Relaxed structures: Ga4NP3

One point defect at a time was put into Ga4NP3: P-on-N antisite; P-on-Ga antisite (site 2 of 4). The perfect cell has 32 atoms. Its lattice was held, and the atoms relaxed.

Ga4NP3 (P3m1), relaxed in BEEF-vdW (VASP):
{"group": "P3m1", "cell": {"a": 3.75, "c": 12.312}, "sites": [["Ga", "1b", "1/3", "2/3", 0.2424], ["Ga", "1b", "1/3", "2/3", 0.7713], ["Ga", "1c", "2/3", "1/3", 0.5069], ["Ga", "1c", "2/3", "1/3", 0.9766], ["N", "1c", "2/3", "1/3", 0.8153], ["P", "1b", "1/3", "2/3", 0.0493], ["P", "1b", "1/3", "2/3", 0.5769], ["P", "1c", "2/3", "1/3", 0.3132]]}

A neutral P-on-N antisite in Ga4NP3 (P3m1), 32-atom cell, relaxed in r2SCAN (VASP):
{"group": "P3m1", "cell": {"a": 7.393, "c": 12.148}, "sites": [["Ga", "1a", 0, 0, 0.0003], ["Ga", "1a", 0, 0, 0.4895], ["Ga", "1c", "2/3", "1/3", 0.2294], ["Ga", "1c", "2/3", "1/3", 0.7642], ["Ga", "3d", 0.0046, 0.5023, 0.0245], ["Ga", "3d", 0.1678, 0.3356, 0.7532], ["Ga", "3d", 0.183, 0.366, 0.2336], ["Ga", "3d", 0.5011, 0.0022, 0.4962], ["N", "3d", 0.0136, 0.5068, 0.1861], ["P", "1a", 0, 0, 0.1877], ["P", "1a", 0, 0, 0.6841], ["P", "1c", "2/3", "1/3", 0.4225], ["P", "1c", "2/3", "1/3", 0.9582], ["P", "3d", 0.1696, 0.3392, 0.4267], ["P", "3d", 0.1698, 0.3396, 0.9442], ["P", "3d", 0.5025, 0.0051, 0.6874]]}

A neutral P-on-N antisite in Ga4NP3 (P3m1), 32-atom cell, relaxed in PBEsol (VASP):
{"group": "P3m1", "cell": {"a": 7.374, "c": 12.121}, "sites": [["Ga", "1a", 0, 0, 0.0008], ["Ga", "1a", 0, 0, 0.4889], ["Ga", "1c", "2/3", "1/3", 0.2283], ["Ga", "1c", "2/3", "1/3", 0.7651], ["Ga", "3d", 0.0049, 0.5024, 0.0249], ["Ga", "3d", 0.1677, 0.3355, 0.7532], ["Ga", "3d", 0.1835, 0.3671, 0.2331], ["Ga", "3d", 0.5013, 0.0026, 0.4963], ["N", "3d", 0.0138, 0.5069, 0.1863], ["P", "1a", 0, 0, 0.1887], ["P", "1a", 0, 0, 0.6836], ["P", "1c", "2/3", "1/3", 0.4219], ["P", "1c", "2/3", "1/3", 0.9589], ["P", "3d", 0.1697, 0.3395, 0.4263], ["P", "3d", 0.1699, 0.3398, 0.9442], ["P", "3d", 0.5028, 0.0056, 0.6875]]}

A neutral P-on-N antisite in Ga4NP3 (P3m1), 32-atom cell, relaxed in BEEF-vdW (VASP):
{"group": "P3m1", "cell": {"a": 7.499, "c": 12.312}, "sites": [["Ga", "1a", 0, 0, 0.0005], ["Ga", "1a", 0, 0, 0.4895], ["Ga", "1c", "2/3", "1/3", 0.2307], ["Ga", "1c", "2/3", "1/3", 0.7642], ["Ga", "3d", 0.005, 0.5025, 0.0239], ["Ga", "3d", 0.1678, 0.3356, 0.7531], ["Ga", "3d", 0.1828, 0.3655, 0.2337], ["Ga", "3d", 0.5007, 0.0014, 0.4962], ["N", "3d", 0.016, 0.508, 0.1855], ["P", "1a", 0, 0, 0.1878], ["P", "1a", 0, 0, 0.6842], ["P", "1c", "2/3", "1/3", 0.4239], ["P", "1c", "2/3", "1/3", 0.9584], ["P", "3d", 0.1695, 0.3389, 0.4268], ["P", "3d", 0.1696, 0.3393, 0.9441], ["P", "3d", 0.5025, 0.005, 0.6876]]}
